Relaxed structures: PtS2

In PtS2, one Pt atom in 9 was replaced by Li, Ti or Ir. All runs used one cell of 27 atoms, in which the atoms and the lattice relaxed.

Li substituting for Pt in PtS2 (P-3m1), 1 in 9, spin-polarized, relaxed in r2SCAN+D3(BJ) (doubtful: the k-mesh, or the interpolation on it, may be too coarse):
{"group": "R-3m", "cell": {"a": 10.71, "c": 14.552}, "sites": [["Li", "3a", 0, 0, 0], ["Pt", "6c", 0, 0, 0.3328], ["Pt", "18f", 0, 0.3348, 0], ["S", "18h", 0.1016, 0.5508, 0.5825], ["S", "18h", 0.1107, 0.2213, 0.2495], ["S", "18h", 0.111, 0.222, 0.5839]]}

Li substituting for Pt in PtS2 (P-3m1), 1 in 9, spin-polarized, relaxed in rVV10:
{"group": "R-3m", "cell": {"a": 10.911, "c": 14.745}, "sites": [["Li", "3a", 0, 0, 0], ["Pt", "6c", 0, 0, 0.3331], ["Pt", "18f", 0, 0.3347, 0], ["S", "18h", 0.1017, 0.5509, 0.582], ["S", "18h", 0.1106, 0.2213, 0.2492], ["S", "18h", 0.111, 0.2221, 0.5832]]}

Ti substituting for Pt in PtS2 (P-3m1), 1 in 9, relaxed in r2SCAN+D3(BJ):
27
Lattice="5.2713 -3.0434 5.369 0.0093 -6.0899 -5.3813 5.2786 3.0369 -5.3813" pbc="T T T"
S 1.81 -5.039 -6.783
S 8.763 -5.091 -6.677
S 5.246 -5.095 -6.633
S 3.48 -2.044 -6.61
S 7.043 -2.05 -6.6
S 5.27 1.042 -6.59
Pt 5.258 -3.058 -5.384
Pt 8.787 -3.078 -5.356
Pt 7.016 -0.012 -5.352
S 3.506 -4.076 -4.14
S 7.011 -4.083 -4.137
S 5.256 -1.03 -4.128
S 5.25 -5.083 -1.22
S 3.492 -2.051 -1.223
S 7.013 -2.044 -1.233
Ti 5.392 -8.911 0.004
Pt 7.004 -6.118 0.004
Pt 5.256 -3.057 0.024
Pt 8.783 -3.036 0.004
Pt 3.474 -0.011 -0.004
Pt 7.015 -0.011 -0.008
S 7.023 -4.09 1.25
S 5.236 -1.007 1.24
S 8.8 -0.996 1.23
S 3.498 -4.086 1.273
S 1.742 -1.038 1.317
S 5.264 -7.033 1.423

Ti substituting for Pt in PtS2 (P-3m1), 1 in 9, relaxed in rVV10:
27
Lattice="5.3763 -3.104 5.2909 0.0094 -6.2122 -5.3035 5.3846 3.098 -5.3035" pbc="T T T"
S 1.832 -5.149 -6.726
S 5.351 -5.195 -6.576
S 8.952 -5.203 -6.612
S 3.551 -2.086 -6.551
S 7.183 -2.092 -6.539
S 5.375 1.077 -6.523
Pt 5.363 -3.12 -5.304
Pt 8.963 -3.142 -5.277
Pt 7.154 -0.01 -5.273
S 3.574 -4.16 -4.044
S 7.152 -4.167 -4.04
S 5.361 -1.048 -4.03
S 7.155 -2.084 -1.253
S 5.354 -5.187 -1.239
S 3.559 -2.092 -1.244
Ti 5.505 -9.079 0.004
Pt 7.142 -6.243 0.004
Pt 5.36 -3.118 0.021
Pt 8.961 -3.092 0.004
Pt 3.541 -0.011 -0.006
Pt 7.158 -0.012 -0.01
S 8.989 -1.009 1.24
S 3.569 -4.166 1.293
S 7.162 -4.171 1.268
S 1.762 -1.051 1.329
S 5.341 -1.028 1.256
S 5.369 -7.191 1.443

Ir substituting for Pt in PtS2 (P-3m1), 1 in 9, relaxed in r2SCAN+D3(BJ):
{"group": "R-3m", "cell": {"a": 10.689, "c": 14.689}, "sites": [["Ir", "3a", 0, 0, 0], ["Pt", "6c", 0, 0, 0.3326], ["Pt", "18f", 0, 0.3331, 0], ["S", "18h", 0.1101, 0.2202, 0.9184], ["S", "18h", 0.1108, 0.5554, 0.2515], ["S", "18h", 0.1109, 0.2219, 0.25]]}

Ir substituting for Pt in PtS2 (P-3m1), 1 in 9, relaxed in rVV10:
{"group": "R-3m", "cell": {"a": 10.892, "c": 14.835}, "sites": [["Ir", "3a", 0, 0, 0], ["Pt", "6c", 0, 0, 0.3326], ["Pt", "18f", 0, 0.333, 0], ["S", "18h", 0.1099, 0.2198, 0.9178], ["S", "18h", 0.1107, 0.5553, 0.2507], ["S", "18h", 0.1109, 0.2219, 0.2494]]}
